Relaxed structures: Cu2HgSiS4

In Cu2HgSiS4, one Si atom in 4 was replaced by V or Sn. All runs used one cell of 32 atoms, in which the atoms and the lattice relaxed.

V substituting for Si in Cu2HgSiS4 (Pmn21), 1 in 4, spin-polarized, relaxed in HSE06:
32
Lattice="0 -6.524 6.3035 0 6.532 6.3116 -7.6509 -0.004 -6.3076" pbc="T T T"
Cu -5.702 1.1 -3.172
S -3.794 -1.921 -1.053
S -5.867 1.034 -0.859
Cu -5.711 -1.135 -0.014
Cu -1.879 -1.103 0.005
Hg -3.841 2.276 0.022
S 0 1.939 2.141
S -2.104 -1.085 2.329
S -5.514 -1.04 2.311
S -5.547 5.443 2.333
S -3.818 -4.157 2.562
S -3.833 2.371 2.566
Si -3.826 -2.085 3.117
Cu -1.949 1.104 3.136
Si -3.825 4.443 3.122
Hg 0 -2.346 3.192
Cu -5.72 1.133 3.218
S -3.857 -1.917 5.255
S -1.784 1.038 5.449
S -1.7 -5.438 5.516
S -5.951 1.09 5.52
S 0 -2.342 5.742
S 0 4.22 5.683
Si 0 -4.411 6.311
Cu -5.772 -1.099 6.312
Cu -1.94 -1.131 6.293
V 0 2.07 6.273
Hg -3.81 2.28 6.33
S 0 1.866 8.485
S -2.137 -1.036 8.618
Hg 0 -2.223 9.47
Cu -1.931 1.137 9.525

V substituting for Si in Cu2HgSiS4 (Pmn21), 1 in 4, spin-polarized, relaxed in PBEsol:
32
Lattice="0 -6.3999 6.2207 0 6.417 6.2384 -7.5628 -0.0086 -6.2296" pbc="T T T"
Cu -5.633 1.069 -3.144
S -3.746 -1.852 -1.004
S -5.817 0.976 -0.896
Cu -5.638 -1.108 -0.016
Cu -1.856 -1.071 0
Hg -3.834 2.211 0.03
S -5.465 -0.976 2.248
S 0 1.873 2.159
S -2.058 -1.039 2.264
S -5.505 5.37 2.273
S -3.775 -4.13 2.551
S -3.788 2.278 2.56
Si -3.784 -2.034 3.076
Cu -1.93 1.077 3.086
Si -3.779 4.374 3.085
Hg 0 -2.325 3.182
Cu -5.661 1.123 3.175
S -3.817 -1.843 5.225
S -1.746 0.984 5.333
S -1.695 -5.356 5.411
S -5.868 1.052 5.419
S 0 -2.233 5.707
S 0 4.187 5.666
Si 0 -4.326 6.237
Cu -5.707 -1.062 6.23
Cu -1.925 -1.099 6.214
V 0 2.027 6.19
Hg -3.729 2.22 6.259
S 0 1.795 8.39
S -2.098 -0.967 8.477
Hg 0 -2.158 9.389
Cu -1.902 1.132 9.405

V substituting for Si in Cu2HgSiS4 (Pmn21), 1 in 4, spin-polarized, relaxed in r2SCAN:
32
Lattice="0 -6.4583 6.2757 0 6.4742 6.2921 -7.6302 -0.008 -6.2839" pbc="T T T"
Cu -5.685 1.081 -3.166
S -3.78 -1.881 -1.039
S -5.866 0.987 -0.9
Cu -5.686 -1.119 -0.022
Cu -1.876 -1.08 -0.004
Hg -3.874 2.22 0.037
S 0 1.896 2.152
S -2.098 -1.057 2.29
S -5.497 -1.003 2.273
S -5.532 5.41 2.298
S -3.808 -4.141 2.577
S -3.822 2.325 2.585
Si -3.817 -2.051 3.103
Cu -1.946 1.089 3.118
Si -3.813 4.415 3.111
Hg 0 -2.333 3.202
Cu -5.712 1.13 3.206
S -3.85 -1.873 5.245
S -1.764 0.995 5.384
S -1.697 -5.39 5.47
S -5.933 1.077 5.478
S 0 4.232 5.71
S 0 -2.283 5.756
Si 0 -4.369 6.291
Cu -5.754 -1.072 6.28
Cu -1.944 -1.111 6.262
V 0 2.053 6.253
Hg -3.756 2.228 6.32
S 0 1.816 8.474
S -2.134 -0.995 8.557
Hg 0 -2.176 9.473
Cu -1.918 1.138 9.49

Sn substituting for Si in Cu2HgSiS4 (Pmn21), 1 in 4, relaxed in HSE06:
32
Lattice="0 -6.5853 6.3386 0 6.5779 6.331 -7.6976 0.0037 -6.3348" pbc="T T T"
Cu -5.735 1.123 -3.22
S -3.817 -1.961 -1.064
S -5.798 0.952 -0.908
Cu -5.737 -1.201 0.007
Cu -1.943 -1.088 0.009
Hg -3.833 2.306 0.02
S 0 1.948 2.143
S -5.535 -1.064 2.333
S -2.131 -1.099 2.335
S -5.567 5.483 2.331
S -3.838 -4.189 2.562
S -3.86 2.392 2.558
Si -3.847 -2.118 3.131
Cu -1.963 1.119 3.115
Si -3.85 4.463 3.127
Hg 0 -2.271 3.237
Cu -5.721 1.119 3.231
S -3.881 -1.965 5.271
S -1.9 0.948 5.427
S -5.986 1.101 5.548
S -1.712 -5.48 5.552
S 0 4.429 5.663
S 0 -2.378 5.795
Si 0 -4.459 6.336
Cu -1.96 -1.205 6.342
Cu -5.755 -1.092 6.344
Sn 0 2.116 6.307
Hg -3.864 2.303 6.355
S -2.163 -1.068 8.668
S 0 1.914 8.696
Hg 0 -2.267 9.464
Cu -1.976 1.115 9.566

Sn substituting for Si in Cu2HgSiS4 (Pmn21), 1 in 4, relaxed in PBEsol:
32
Lattice="0 -6.4792 6.2622 0 6.4709 6.2536 -7.6047 0.0042 -6.2579" pbc="T T T"
Cu -5.667 1.089 -3.187
S -3.77 -1.893 -1.015
S -5.718 0.89 -0.939
Cu -5.671 -1.18 0.005
Cu -1.924 -1.049 0.003
Hg -3.822 2.271 0.04
S 0 1.869 2.15
S -2.092 -1.052 2.266
S -5.487 -1.015 2.272
S -5.513 5.423 2.262
S -3.793 -4.181 2.56
S -3.812 2.294 2.556
Si -3.804 -2.082 3.092
Cu -1.938 1.085 3.071
Si -3.801 4.393 3.088
Hg 0 -2.236 3.203
Cu -5.651 1.09 3.194
S -3.835 -1.897 5.243
S -1.887 0.886 5.319
S -1.72 -5.409 5.455
S -5.885 1.066 5.451
S 0 4.444 5.616
S 0 -2.285 5.747
Sn 0 2.096 6.229
Si 0 -4.39 6.255
Cu -1.934 -1.184 6.263
Cu -5.681 -1.054 6.261
Hg -3.783 2.267 6.298
S -2.118 -1.019 8.53
S 0 1.838 8.637
Hg 0 -2.247 9.367
Cu -1.953 1.085 9.452

Sn substituting for Si in Cu2HgSiS4 (Pmn21), 1 in 4, relaxed in r2SCAN:
32
Lattice="0 -6.5253 6.3157 0 6.5177 6.3078 -7.672 0.0038 -6.3118" pbc="T T T"
Cu -5.718 1.101 -3.213
S -3.802 -1.915 -1.049
S -5.784 0.911 -0.94
Cu -5.717 -1.19 0.001
Cu -1.941 -1.062 0.001
Hg -3.849 2.276 0.046
S 0 1.89 2.146
S -2.128 -1.07 2.292
S -5.517 -1.034 2.297
S -5.544 5.451 2.288
S -3.826 -4.183 2.586
S -3.846 2.338 2.582
Si -3.837 -2.091 3.12
Cu -1.954 1.097 3.099
Si -3.835 4.43 3.116
Hg 0 -2.237 3.235
Cu -5.706 1.103 3.223
S -3.87 -1.919 5.263
S -1.888 0.908 5.372
S -1.716 -5.438 5.509
S -5.956 1.084 5.505
S 0 4.444 5.672
S 0 -2.328 5.802
Si 0 -4.427 6.312
Cu -1.955 -1.194 6.313
Cu -5.731 -1.066 6.313
Sn 0 2.101 6.287
Hg -3.823 2.272 6.358
S -2.155 -1.038 8.609
S 0 1.86 8.689
Hg 0 -2.247 9.45
Cu -1.966 1.099 9.535
